Relaxed structures: KNbS3

In KNbS3, a fraction x of the Nb atoms was replaced by Ta. Every composition used one cell of 20 atoms with 4 of these sites, and the atoms and the lattice relaxed.

KNbS3 (R3m), relaxed in PBEsol (VASP):
{"group": "R3m", "cell": {"a": 6.824, "c": 8.505}, "sites": [["K", "3a", 0, 0, 0.5164], ["Nb", "3a", 0, 0, 0.9759], ["S", "9b", 0.1716, 0.3432, 0.8547]]}

KNbS3 (R3m), relaxed in MS2 (VASP):
{"group": "R3m", "cell": {"a": 6.91, "c": 8.656}, "sites": [["K", "3a", 0, 0, 0.5155], ["Nb", "3a", 0, 0, 0.9726], ["S", "9b", 0.1713, 0.3425, 0.8561]]}

K4TaNb3S12 (R3m), unstable to distortion according to a learned potential, relaxed in MS2 (VASP):
{"group": "R3m", "cell": {"a": 13.796, "c": 8.635}, "sites": [["K", "3a", 0, 0, 0.4821], ["K", "9b", 0.167, 0.3341, 0.8183], ["Nb", "9b", 0.1667, 0.3335, 0.3608], ["S", "9b", 0.0852, 0.1703, 0.1426], ["S", "9b", 0.1614, 0.0807, 0.8114], ["S", "18c", 0.0855, 0.4143, 0.1446], ["Ta", "3a", 0, 0, 0.0256]]}

K2TaNbS6 (Pm), relaxed in PBEsol (VASP):
{"group": "Pm", "cell": {"a": 4.838, "b": 6.824, "c": 6.888, "beta": 90.7}, "sites": [["K", "1a", 0.516, 0, 0.4817], ["K", "1b", 0.5161, 0.5, 0.9859], ["Nb", "1b", 0.9751, 0.5, 0.5232], ["S", "1a", 0.5125, 0, 0.9716], ["S", "1b", 0.5096, 0.5, 0.4762], ["S", "2c", 0.024, 0.243, 0.7326], ["S", "2c", 0.0256, 0.2569, 0.2313], ["Ta", "1a", 0.9841, 0, 0.0207]]}

K4Ta3NbS12 (R3m), unstable to distortion according to a learned potential, relaxed in MS2 (VASP):
{"group": "R3m", "cell": {"a": 13.748, "c": 8.595}, "sites": [["K", "3a", 0, 0, 0.9864], ["K", "9b", 0.0008, 0.5004, 0.9834], ["Nb", "3a", 0, 0, 0.5273], ["S", "9b", 0.0859, 0.1718, 0.6461], ["S", "9b", 0.1632, 0.0816, 0.3107], ["S", "18c", 0.0856, 0.4147, 0.644], ["Ta", "9b", 0.0001, 0.5, 0.5255]]}

KTaS3 (R3m), relaxed in PBEsol (VASP):
{"group": "R3m", "cell": {"a": 6.818, "c": 8.436}, "sites": [["K", "3a", 0, 0, 0.5159], ["S", "9b", 0.1712, 0.3424, 0.8531], ["Ta", "3a", 0, 0, 0.9811]]}

KTaS3 (R3m), relaxed in MS2 (VASP):
{"group": "R3m", "cell": {"a": 6.863, "c": 8.577}, "sites": [["K", "3a", 0, 0, 0.5159], ["S", "9b", 0.1708, 0.3416, 0.8553], ["Ta", "3a", 0, 0, 0.9745]]}
